Relaxed structures: CdMnS2

In CdMnS2, every Cd atom was replaced by Zn or Hg. Each began in the structure of CdMnS2, and the atoms and the lattice relaxed within its symmetry.

HgMnS2 (Cm), spin-polarized, relaxed in PBEsol (VASP):
{"group": "Cm", "cell": {"a": 6.803, "b": 4.016, "c": 6.594, "beta": 90.95}, "sites": [["Hg", "2a", 0.4952, 0.5, 0.4864], ["Mn", "2a", 0.1715, 0.5, 0.0045], ["S", "2a", 0.0052, 0, 0.1052], ["S", "2a", 0.1615, 0.5, 0.6499]]}

HgMnS2 (Cm), held on the lattice of CdMnS2, spin-polarized, relaxed in PBEsol (VASP):
{"group": "Cm", "cell": {"a": 6.824, "b": 4.009, "c": 6.534, "beta": 90.73}, "sites": [["Hg", "2a", 0.4943, 0.5, 0.4871], ["Mn", "2a", 0.1726, 0.5, 0.0062], ["S", "2a", 0.0052, 0, 0.1035], ["S", "2a", 0.1612, 0.5, 0.6492]]}
